Relaxed structures: CoNi

The crystal structure of CoNi was changed from P4/mmm to CsCl type, Cmmm or CuPt type. The composition was held, and the atoms and the lattice relaxed within each structure's symmetry.

CoNi (P4/mmm), started as P4/mmm, spin-polarized, relaxed in MS1 (VASP):
{"group": "P4/mmm", "cell": {"a": 2.419, "c": 3.608}, "sites": [["Co", "1a", 0, 0, 0], ["Ni", "1d", 0.5, 0.5, 0.5]]}

CoNi (Pm-3m), spin-polarized, unstable to distortion according to a learned potential, relaxed in MS1 (VASP):
{"group": "Pm-3m", "cell": {"a": 2.806}, "sites": [["Co", "1b", 0.5, 0.5, 0.5], ["Ni", "1a", 0, 0, 0]]}

CoNi (R-3m), spin-polarized, relaxed in MS1 (VASP):
{"group": "R-3m", "cell": {"a": 2.438, "c": 12.184}, "sites": [["Co", "3a", 0, 0, 0], ["Ni", "3b", 0, 0, 0.5]]}
